Relaxed structures: BiSbTe3

Sheets with different numbers of (100) layers were taken from layered BiSbTe3, stacked as in the bulk. Indices refer to the conventional cell of the ordered crystal (C2/m). On the hexagonal axes of the simpler crystal in which Sb and Bi aren't told apart, (100) is of the type {0001}. Each sheet stands free in vacuum, and its atoms and in-plane lattice relaxed.

BiSbTe3 (C2/m), relaxed in PBE+D3(BJ) (GPAW):
{"group": "C2/m", "cell": {"a": 20.161, "b": 4.32, "c": 7.497, "beta": 97.04}, "sites": [["Bi", "4i", 0.1, 0, 0.7002], ["Sb", "4i", 0.0987, 0.5, 0.1986], ["Te", "2a", 0, 0, 0], ["Te", "2d", 0, 0.5, 0.5], ["Te", "4i", 0.1851, 0, 0.3858], ["Te", "4i", 0.1856, 0.5, 0.9042]]}
